Computed properties of Sc2OSeTe (R3m)

This crystal was derived from Bi2OSeTe (R3m; itself made from Sb2SeTe2 by substitution) by replacing Bi by Sc.

Structure relaxed by PBE+D3(BJ) in the program VASP.

Computing times, on virtual CPUs of a shared server
Method | k-points | One run
PBE+D3(BJ) (VASP) | 11×11×11 | 2.7 min on 1 CPU
r2SCAN+rVV10 (VASP) | 11×11×11 | 7.9 min on 2 CPUs
One run is the wall time to compute the 5-atom cell from scratch, at fixed geometry with those k-points, plus any analysis of its bands, orbitals and charges, which differs between methods.

The density of states is a broadened average over interpolated bands, and can be 20% or more from the value at the Fermi level itself.

The crystal is trigonal (R3m). Its primitive cell in fractional coordinates:
a, b, c = 3.661, 3.661, 8.512 Å; α, β, γ = 102.42°, 90°, 120°
O 0.7355 0.471 0.2065
Se 0.4956 0.9913 0.4869
Te 0.3031 0.6063 0.9094
Sc 0.8935 0.7871 0.6806
Sc 0.0722 0.1444 0.2166

Method | Formation energy (eV/atom) | Volume per atom (Å³) | Density of states at E_F (states/eV per atom)
PBE+D3(BJ) | −2.004 | 19.14 | 0.16

It has no band gap in PBE+D3(BJ), and the states at the Fermi level are mainly Sc d and Te p.